Orthorhombic Pb2CdSnTe4 from first principles

This crystal was modelled from Pb2CdSnTe4 (P4mm; itself made from PbTe by substitution) by rearranging the Cd and Pb atoms into a pattern of space group Imm2.

How was it computed?
r2SCAN: meta-GGA DFT (VASP), gave the structure
HSE06: hybrid DFT (VASP), at the r2SCAN geometry
PBEsol: plane-wave DFT (VASP), relaxed for itself

Computing times, on virtual CPUs of a shared Intel Xeon server
Method | k-points | One run
r2SCAN (VASP) | 5×5×5 | not given
r2SCAN (GPAW) | 5×5×5 | 2 h on 8 CPUs
PBEsol (VASP) | 5×5×5 | not given
MS-B86bl (VASP) | 5×5×5 | not given
HSE06 (VASP) | 3×3×3 | not given
One run is the wall time to compute the 16-atom cell from scratch, at fixed geometry with those k-points, plus any analysis of its bands, orbitals and charges, which differs between methods.

Spin-orbit coupling is left out of the properties listed below, though the crystal holds Pb and Te.

What does the calculation predict?
Method | Band gap (eV) | Formation energy (eV/atom) | Volume per atom (Å³)
r2SCAN | 0.00 | −0.407 | 32.67
HSE06 | 0.10 | n/a | n/a
PBEsol | 0.00 | −0.310 | 31.29

It has no band gap in r2SCAN.

What is known of its stability?
At 0 K, the machine-learned potential PET-MAD-S 1.6 finds it unstable, with imaginary vibration at the zone centre (down to 45i cm⁻¹).

Where are the atoms?
data_Pb2CdSnTe4
_symmetry_space_group_name_H-M 'Imm2'
_symmetry_Int_Tables_number 44
_cell_length_a 6.417
_cell_length_b 6.428
_cell_length_c 25.344
_cell_angle_alpha 90
_cell_angle_beta 90
_cell_angle_gamma 90
loop_
_atom_site_label
_atom_site_fract_x
_atom_site_fract_y
_atom_site_fract_z
Pb1 0 0 0.8722
Pb2 0 0 0.376
Sn1 0.5 0 0.0018
Sn2 0 0.5 0.003
Te1 0 0 0.998
Te2 0 0 0.5072
Te3 0 0.5 0.1299
Te4 0.5 0 0.1218
Te5 0 0 0.7421
Te6 0 0 0.2513
Te7 0 0.5 0.3675
Te8 0.5 0 0.379
Cd1 0 0 0.6254
Pb3 0 0 0.1262
Cd2 0 0.5 0.249
Pb4 0.5 0 0.2496